Monoclinic Sn3SSe2 from first principles

This crystal was modelled from Pb3SSe2 (C2/c) by replacing Pb by Sn.

Structure relaxed by PBEsol in our DFT code. Relaxed separately: the machine-learned potential PET-OMAD-S and r2SCAN (our DFT code).

Computing times, on virtual CPUs of a shared AMD EPYC server
Method | k-points | One run
PBEsol (our DFT code) | 4×4×4 | 61 s on 1 CPU
r2SCAN (our DFT code) | 4×4×4 | 97 s on 1 CPU
HSE06 (VASP) | 2×2×2 | not given
PET-OMAD-S | n/a | under 1 s on 1 CPU
One run is the wall time to compute the 12-atom cell from scratch, at fixed geometry with those k-points, plus any analysis of its bands, orbitals and charges, which differs between methods. Semilocal runs correct the energies, forces and stresses of HSE06 (VASP) for a coarse k-mesh, and a single run's time leaves them out.

The formation energy's elemental references include the S8 molecule.

Formation energy (eV/atom): PBEsol gives −0.453, PET-OMAD-S gives −0.446, r2SCAN gives −0.406
Volume per atom (Å³): PBEsol gives 25.40, PET-OMAD-S gives 25.41, r2SCAN gives 26.30
Bulk modulus (GPa): PBEsol gives 57, PET-OMAD-S gives 53
Shear modulus (GPa): PBEsol gives 31, PET-OMAD-S gives 22
Debye temperature from elasticity (K): PBEsol gives 258, PET-OMAD-S gives 220
Highest TO phonon at Γ (cm⁻¹): PBEsol gives 174, PET-OMAD-S gives 166, r2SCAN gives 172

It has no band gap in PBEsol.

The polar vibrations of monochalcogenides of Ge, Sn or Pb are sensitive to the pseudopotential, the basis and, with a narrow gap or none, the k-mesh. Under one functional, two programs can differ on them by tens of cm⁻¹, and even on whether the cell is stable, so a difference between methods needn't come from the functional. At 0 K, PBEsol finds a vibration that is very soft or unstable.

data_Sn3SSe2
_symmetry_space_group_name_H-M 'C2/c'
_symmetry_Int_Tables_number 15
_cell_length_a 7.191
_cell_length_b 12.489
_cell_length_c 7.204
_cell_angle_alpha 90
_cell_angle_beta 109.56
_cell_angle_gamma 90
loop_
_atom_site_label
_atom_site_fract_x
_atom_site_fract_y
_atom_site_fract_z
S1 0 0.0866 0.25
Se1 0 0.7459 0.25
Se2 0 0.4175 0.25
Sn1 0.25 0.75 0
Sn2 0.2398 0.0802 0.0012

Sn has 2 S at 2.87 to 2.91 and 4 Se at 2.93 to 3.01 Å.